Relaxed structures: SrCaHfZrO6

In SrCaHfZrO6, every Zr atom was replaced by Ti, Nb, Sn or Pb. Each began in the structure of SrCaHfZrO6, and the atoms and the lattice relaxed within its symmetry.

SrCaHfZrO6 (F-43m), unstable to distortion according to a learned potential, relaxed in r2SCAN (VASP):
{"group": "F-43m", "cell": {"a": 8.221}, "sites": [["Ca", "4d", 0.25, 0.25, 0.75], ["Hf", "4a", 0, 0, 0], ["O", "24f", 0, 0, 0.2487], ["Sr", "4c", 0.25, 0.25, 0.25], ["Zr", "4b", 0, 0, 0.5]]}

SrCaHfTiO6 (F-43m), unstable to distortion according to a learned potential, relaxed in r2SCAN (VASP):
{"group": "F-43m", "cell": {"a": 7.971}, "sites": [["Ca", "4d", 0.25, 0.25, 0.75], ["Hf", "4a", 0, 0, 0], ["O", "24f", 0, 0, 0.256], ["Sr", "4c", 0.25, 0.25, 0.25], ["Ti", "4b", 0, 0, 0.5]]}

SrCaHfTiO6 (F-43m), unstable to distortion according to a learned potential, relaxed in PBEsol (VASP):
{"group": "F-43m", "cell": {"a": 7.947}, "sites": [["Ca", "4d", 0.25, 0.25, 0.75], ["Hf", "4a", 0, 0, 0], ["O", "24f", 0, 0, 0.2562], ["Sr", "4c", 0.25, 0.25, 0.25], ["Ti", "4b", 0, 0, 0.5]]}

SrCaHfNbO6 (F-43m), unstable to distortion according to a learned potential, relaxed in r2SCAN (VASP):
{"group": "F-43m", "cell": {"a": 8.104}, "sites": [["Ca", "4d", 0.25, 0.25, 0.75], ["Hf", "4a", 0, 0, 0], ["Nb", "4b", 0, 0, 0.5], ["O", "24f", 0, 0, 0.2526], ["Sr", "4c", 0.25, 0.25, 0.25]]}

SrCaHfNbO6 (F-43m), unstable to distortion according to a learned potential, relaxed in PBEsol (VASP):
{"group": "F-43m", "cell": {"a": 8.077}, "sites": [["Ca", "4d", 0.25, 0.25, 0.75], ["Hf", "4a", 0, 0, 0], ["Nb", "4b", 0, 0, 0.5], ["O", "24f", 0, 0, 0.2529], ["Sr", "4c", 0.25, 0.25, 0.25]]}

SrCaHfSnO6 (F-43m), unstable to distortion according to a learned potential, relaxed in r2SCAN (VASP):
{"group": "F-43m", "cell": {"a": 8.13}, "sites": [["Ca", "4d", 0.25, 0.25, 0.75], ["Hf", "4a", 0, 0, 0], ["O", "24f", 0, 0, 0.2505], ["Sn", "4b", 0, 0, 0.5], ["Sr", "4c", 0.25, 0.25, 0.25]]}

SrCaHfPbO6 (F-43m), unstable to distortion according to a learned potential, relaxed in PBEsol (VASP):
{"group": "F-43m", "cell": {"a": 8.28}, "sites": [["Ca", "4d", 0.25, 0.25, 0.75], ["Hf", "4a", 0, 0, 0], ["O", "24f", 0, 0, 0.245], ["Pb", "4b", 0, 0, 0.5], ["Sr", "4c", 0.25, 0.25, 0.25]]}

SrCaHfTiO6 (F-43m), held on the lattice of SrCaHfZrO6, relaxed in r2SCAN (VASP):
{"group": "F-43m", "cell": {"a": 8.221}, "sites": [["Ca", "4d", 0.25, 0.25, 0.75], ["Hf", "4a", 0, 0, 0], ["O", "24f", 0, 0, 0.2555], ["Sr", "4c", 0.25, 0.25, 0.25], ["Ti", "4b", 0, 0, 0.5]]}

SrCaHfTiO6 (F-43m), held on the lattice of SrCaHfZrO6, relaxed in PBEsol (VASP):
{"group": "F-43m", "cell": {"a": 8.197}, "sites": [["Ca", "4d", 0.25, 0.25, 0.75], ["Hf", "4a", 0, 0, 0], ["O", "24f", 0, 0, 0.2557], ["Sr", "4c", 0.25, 0.25, 0.25], ["Ti", "4b", 0, 0, 0.5]]}
